Relaxed structures: SiSn

Hydrostatic pressure was applied to SiSn. The atoms and the lattice relaxed at each pressure.

SiSn (P-6m2), relaxed in LDA (Quantum ESPRESSO):
{"group": "P-6m2", "cell": {"a": 4.184, "c": 6.9}, "sites": [["Si", "2g", 0, 0, 0.1702], ["Sn", "2h", "1/3", "2/3", 0.2975]]}

SiSn (P-6m2), relaxed in r2SCAN-L (VASP):
{"group": "P-6m2", "cell": {"a": 4.232, "c": 6.993}, "sites": [["Si", "2g", 0, 0, 0.1689], ["Sn", "2h", "1/3", "2/3", 0.2966]]}

SiSn (P-6m2), at 1 GPa, relaxed in r2SCAN (VASP):
{"group": "P-6m2", "cell": {"a": 4.211, "c": 6.959}, "sites": [["Si", "2g", 0, 0, 0.1695], ["Sn", "2h", "1/3", "2/3", 0.2973]]}

SiSn (P-6m2), at 1 GPa, relaxed in PBEsol (VASP):
{"group": "P-6m2", "cell": {"a": 4.198, "c": 6.927}, "sites": [["Si", "2g", 0, 0, 0.1701], ["Sn", "2h", "1/3", "2/3", 0.2973]]}

SiSn (P-6m2), at 1 GPa, relaxed in LDA (Quantum ESPRESSO):
{"group": "P-6m2", "cell": {"a": 4.163, "c": 6.868}, "sites": [["Si", "2g", 0, 0, 0.1702], ["Sn", "2h", "1/3", "2/3", 0.2976]]}

SiSn (P-6m2), at 1 GPa, relaxed in r2SCAN-L (VASP):
{"group": "P-6m2", "cell": {"a": 4.209, "c": 6.958}, "sites": [["Si", "2g", 0, 0, 0.169], ["Sn", "2h", "1/3", "2/3", 0.2969]]}

SiSn (P-6m2), at 2 GPa, relaxed in r2SCAN (VASP):
{"group": "P-6m2", "cell": {"a": 4.19, "c": 6.928}, "sites": [["Si", "2g", 0, 0, 0.1696], ["Sn", "2h", "1/3", "2/3", 0.2975]]}

SiSn (P-6m2), at 2 GPa, relaxed in PBEsol (VASP):
{"group": "P-6m2", "cell": {"a": 4.177, "c": 6.894}, "sites": [["Si", "2g", 0, 0, 0.1702], ["Sn", "2h", "1/3", "2/3", 0.2975]]}

SiSn (P-6m2), at 2 GPa, relaxed in LDA (Quantum ESPRESSO):
{"group": "P-6m2", "cell": {"a": 4.144, "c": 6.838}, "sites": [["Si", "2g", 0, 0, 0.1703], ["Sn", "2h", "1/3", "2/3", 0.2978]]}

SiSn (P-6m2), at 2 GPa, relaxed in r2SCAN-L (VASP):
{"group": "P-6m2", "cell": {"a": 4.189, "c": 6.927}, "sites": [["Si", "2g", 0, 0, 0.1691], ["Sn", "2h", "1/3", "2/3", 0.2972]]}

SiSn (P-6m2), at 2 GPa, relaxed in HSE06 (VASP):
{"group": "P-6m2", "cell": {"a": 4.185, "c": 6.913}, "sites": [["Si", "2g", 0, 0, 0.1699], ["Sn", "2h", "1/3", "2/3", 0.2973]]}

SiSn (P-6m2), at 3 GPa, relaxed in r2SCAN (VASP):
{"group": "P-6m2", "cell": {"a": 4.171, "c": 6.898}, "sites": [["Si", "2g", 0, 0, 0.1697], ["Sn", "2h", "1/3", "2/3", 0.2976]]}

SiSn (P-6m2), at 3 GPa, relaxed in PBEsol (VASP):
{"group": "P-6m2", "cell": {"a": 4.158, "c": 6.864}, "sites": [["Si", "2g", 0, 0, 0.1703], ["Sn", "2h", "1/3", "2/3", 0.2977]]}

SiSn (P-6m2), at 3 GPa, relaxed in LDA (Quantum ESPRESSO):
{"group": "P-6m2", "cell": {"a": 4.125, "c": 6.809}, "sites": [["Si", "2g", 0, 0, 0.1704], ["Sn", "2h", "1/3", "2/3", 0.298]]}

SiSn (P-6m2), at 3 GPa, relaxed in r2SCAN-L (VASP):
{"group": "P-6m2", "cell": {"a": 4.169, "c": 6.898}, "sites": [["Si", "2g", 0, 0, 0.1692], ["Sn", "2h", "1/3", "2/3", 0.2974]]}

SiSn (P-6m2), at 3 GPa, relaxed in HSE06 (VASP):
{"group": "P-6m2", "cell": {"a": 4.166, "c": 6.884}, "sites": [["Si", "2g", 0, 0, 0.17], ["Sn", "2h", "1/3", "2/3", 0.2975]]}
